Crystal record: CsK3Ag2Bi2 (Pm)

CsK3Ag2Bi2 was derived from K2AgBi (C2221) by replacing 25% of the K by Cs in an ordered pattern.

Method
We optimised the atoms and lattice with plane-wave PBE in VASP, keeping the symmetry. We then ran the hybrid HSE06 (VASP) on the result. For comparison we relaxed it with the machine-learned potential PET-OMat-S.

Computing times, on virtual CPUs of a shared server
Method | k-points | One run
PBE (VASP) | 4×4×4 | 4 min on 1 CPU
HSE06 (VASP) | 2×2×2 | 6 min on 2 CPUs
PET-OMat-S | n/a | under 1 s on 1 CPU
One run is the wall time to compute the 8-atom cell from scratch, at fixed geometry with those k-points, plus any analysis of its bands, orbitals and charges, which differs between methods.

Spin-orbit coupling is left out of the properties listed below, though the crystal holds Bi.

Structure
data_CsK3Ag2Bi2
_symmetry_space_group_name_H-M 'Pm'
_symmetry_Int_Tables_number 6
_cell_length_a 6.76
_cell_length_b 6.622
_cell_length_c 7.308
_cell_angle_alpha 90
_cell_angle_beta 105.11
_cell_angle_gamma 90
loop_
_atom_site_label
_atom_site_fract_x
_atom_site_fract_y
_atom_site_fract_z
Cs1 0.0378 0.5 0.669
K1 0.9679 0 0.3345
K2 0.6822 0.5 0.0017
K3 0.3224 0 0.0038
Ag1 0.4941 0.245 0.4977
Bi1 0.2511 0.5 0.2211
Bi2 0.7505 0 0.7745

Stability
At 0 K, PBE finds no imaginary vibration at the zone centre. Its PBE energy of mixing from K2AgBi and Cs2AgBi in the Cmcm structure is +11 meV/atom.

Properties
Property | PBE | HSE06 | PET-OMat-S
Band gap (eV) | 0.65 | 1.11 | n/a
Formation energy (eV/atom) | −0.331 | n/a | −0.321
Volume per atom (Å³) | 39.48 | n/a | 39.75
Bulk modulus (GPa) | 14 | n/a | 14
Harmonic-mean electron mass (m_e) | 0.167 | n/a | n/a

In PBE the gap is indirect; the valence edge is mainly Bi p. Local-orbital PBEsol in the program SIESTA disagrees on the volume per atom, giving 36.37 Å³.